Relaxed structures: HfPtSi

A uniaxial stress strained HfPtSi along [001]. Positive strain is tensile. Indices refer to the conventional cell of the ordered crystal (F-43m). The atoms and the rest of the lattice relaxed, so that the only stress is the imposed one.

HfPtSi (F-43m), +1% uniaxial strain along [001], relaxed in PBE (GPAW):
{"group": "I-4m2", "cell": {"a": 4.303, "c": 6.168}, "sites": [["Hf", "2a", 0, 0, 0], ["Pt", "2c", 0, 0.5, 0.25], ["Si", "2b", 0, 0, 0.5]]}

HfPtSi (F-43m), +2% uniaxial strain along [001], relaxed in PBE (GPAW):
{"group": "I-4m2", "cell": {"a": 4.287, "c": 6.229}, "sites": [["Hf", "2a", 0, 0, 0], ["Pt", "2c", 0, 0.5, 0.25], ["Si", "2b", 0, 0, 0.5]]}

HfPtSi (F-43m), +3% uniaxial strain along [001], relaxed in PBE (GPAW):
{"group": "I-4m2", "cell": {"a": 4.272, "c": 6.29}, "sites": [["Hf", "2a", 0, 0, 0], ["Pt", "2c", 0, 0.5, 0.25], ["Si", "2b", 0, 0, 0.5]]}

HfPtSi (F-43m), +3% uniaxial strain along [001], other dimensions held, relaxed in PBE (GPAW):
{"group": "I-4m2", "cell": {"a": 4.318, "c": 6.29}, "sites": [["Hf", "2a", 0, 0, 0], ["Pt", "2c", 0, 0.5, 0.25], ["Si", "2b", 0, 0, 0.5]]}
